Magnetic moments of Cu7VAs4 (C2/c)

The starting structure is that of Li7VAs4 (C2/c), with Li replaced by Cu.

VASP relaxed the atoms and the lattice in PBE, with PBE PAW potentials (V_pv, Cu, As), a 520 eV cutoff, Gaussian smearing of 0.1 eV and 5×5×3 k-points along the computed cell's own vectors. The spins are collinear and spin–orbit coupling is left out, so no moment has an orbital part. An atom's moment is the part within a sphere round it, so the atoms' moments needn't add up to the cell's.

Computing times, on virtual CPUs of a shared Intel Xeon server
Method | k-points | Work | Runs | Total CPU time
PBE (VASP) | 5×5×3 | 1 cell of 24 atoms, relaxed | 5 | 6.1 h
A total includes any relaxation, mostly from another method's geometry, and further runs for band edges, spin states, other properties or references, whose cells and meshes can differ.

The PBE formation energy is against the pure elements, each relaxed by the same method, and has no fitted corrections. In a test on known compounds, such values lay typically 0.05 eV per atom from measured enthalpies, and over 0.18 in one case of ten. It doesn't show whether the crystal is stable against other compounds.

The crystal is monoclinic (C2/c). Its 24-atom cell in extended XYZ format, in Å:
24
Lattice="6.3778 -2.8921 -0.0004 6.3778 2.8921 -0.0004 -5.1396 0 10.2298" pbc="T T T"
V 5.093 -1.415 2.557
V 2.523 1.415 7.672
Cu 8.899 -1.372 1.24
Cu 5.093 1.468 2.557
Cu 2.473 -1.419 1.327
Cu 1.287 -1.372 3.874
Cu 3.849 -1.398 5.143
Cu 7.712 -1.419 3.788
Cu -0.096 1.419 6.442
Cu 3.767 1.398 5.086
Cu 6.329 1.372 6.355
Cu 1.197 -1.398 10.201
Cu 5.143 1.419 8.902
Cu -1.283 1.372 8.989
Cu 2.523 -1.468 7.672
Cu 6.419 1.398 0.028
As 4.423 -0.031 0.698
As 9.607 0.079 3.202
As 0.579 0.079 1.912
As 1.853 0.031 5.813
As 5.763 -0.031 4.416
As 7.037 -0.079 8.317
As -1.991 -0.079 7.027
As 3.193 0.031 9.531

Spin moments in μB, in the same order of atoms:
PBE: 0.00 0.00 0.00 0.00 0.00 0.00 0.00 0.00 0.00 0.00 0.00 0.00 0.00 0.00 0.00 0.00 0.00 0.00 0.00 0.00 0.00 0.00 0.00 0.00

Property | Method and value
Net spin moment of the 24-atom cell | PBE gives 0.00 μB
Formation energy | PBE gives −0.028 eV/atom
Volume | PBE gives 15.72 Å³ per atom

In PBE the state given has no atom with a moment of 0.1 μB or more, and no gap or one of under 0.1 eV. Its spins started with sizes of 2.5 μB on V. The crystal was first relaxed from a start with parallel spins, and one other pattern of signs was then tried at that geometry. That ended with much the same moments as the first. An order that wasn't tried may lie lower. The relaxation kept the symmetry of the atoms and their starting spins. Any distortions of under 0.02 Å were then averaged out.